Computed properties of SrPb2V2O8 (R-3m)

This crystal was derived from Ba3V2O8 (R-3m) by replacing 33.3% of the Ba by Sr in an ordered pattern, then replacing Ba by Pb.

Structure relaxed by HSE06 in the program VASP. Also run on that structure: LAK (VASP). Relaxed separately: r2SCAN (VASP) and the machine-learned potential PET-MAD-S 1.6+D3(BJ).

Computing times, on virtual CPUs of a shared Intel Xeon server
Method | k-points | One run
HSE06 (VASP) | 3×3×3 | 9.8 min on 16 CPUs
r2SCAN (VASP) | 5×5×5 | 4.2 min on 2 CPUs
LAK (VASP) | 5×5×5 | 7.9 min on 1 CPU
DD-r2SCANH (VASP) | 3×3×3 | 6.3 min on 16 CPUs
PET-MAD-S 1.6+D3(BJ) | n/a | under 1 s on 1 CPU
One run is the wall time to compute the 13-atom cell from scratch, at fixed geometry with those k-points, plus any analysis of its bands, orbitals and charges, which differs between methods. One run of DD-r2SCANH (VASP) leaves out the run for its permittivity. Semilocal runs correct the energies, forces and stresses of HSE06 (VASP) for a coarse k-mesh, and a single run's time leaves them out.

A machine-learned potential finds that this structure, once disturbed, distorts and gains at least 27 meV per atom. Spin-orbit coupling is left out of the properties listed below, though the crystal holds Pb. The HSE06 k-mesh is coarse, which can put its gap about 0.05 eV off.

The crystal is trigonal, R-3m (No. 166, hexagonal axes), with a = 5.695 Å, c = 20.121 Å. Its sites are O 6c (0, 0, 0.3210), 18h (0.1697, 0.3394, 0.0991); V 6c (0, 0, 0.4046); Sr 3a (0, 0, 0); Pb 6c (0, 0, 0.2011). Sr has 6 O at 2.60 Å; V has 4 O at 1.68 to 1.71 Å.

At 0 K, PET-MAD-S 1.6+D3(BJ) finds it unstable against strain.

Property | Method and value
Band gap (eV) | HSE06 gives 4.46, r2SCAN gives 3.51, LAK gives 3.83
Formation energy (eV/atom) | HSE06 gives −2.283, r2SCAN gives −2.448
Volume per atom (Å³) | HSE06 gives 14.49, r2SCAN gives 14.43, PET-MAD-S 1.6+D3(BJ) gives 14.22
Harmonic-mean electron mass (m_e) | r2SCAN gives 1.165
Harmonic-mean hole mass (m_e) | r2SCAN gives 1.10

In HSE06 the gap is indirect.